Computed properties of TiWTe8 (P422)

This crystal was built from HfWTe8 (P422; itself made from TaTe4 by substitution) by replacing Hf by Ti.

The geometry is from PBE (VASP, 450 eV cutoff) under symmetry constraints. Values from the machine-learned potential PET-OMat-S follow a separate relaxation.

Computing times, on virtual CPUs of a shared server
Method | k-points | One run
PBE (VASP) | 5×5×5 | 5.3 min on 1 CPU
r2SCAN (VASP) | 5×5×5 | 10 min on 1 CPU
HSE06 (VASP) | 3×3×3 | 20 min on 4 CPUs
PET-OMat-S | n/a | under 1 s on 1 CPU
One run is the wall time to compute the 10-atom cell from scratch, at fixed geometry with those k-points, plus any analysis of its bands, orbitals and charges, which differs between methods.

The crystal is tetragonal, P422 (No. 89), with a = 6.571 Å, c = 6.901 Å. Its sites are Te 8p (0.140, 0.319, 0.255); Ti 1a (0, 0, 0); W 1b (0, 0, 1/2).

At 0 K, local-orbital PBE in the program CP2K finds a vibration that is very soft or unstable.

Property | Method and value
Formation energy (eV/atom) | PBE gives −0.194, PET-OMat-S gives −0.207
Volume per atom (Å³) | PBE gives 29.80, PET-OMat-S gives 29.08
Bulk modulus (GPa) | PET-OMat-S gives 32
Shear modulus (GPa) | PET-OMat-S gives 18
Highest TO phonon at Γ (cm⁻¹) | PET-OMat-S gives 240

It has no band gap in PBE.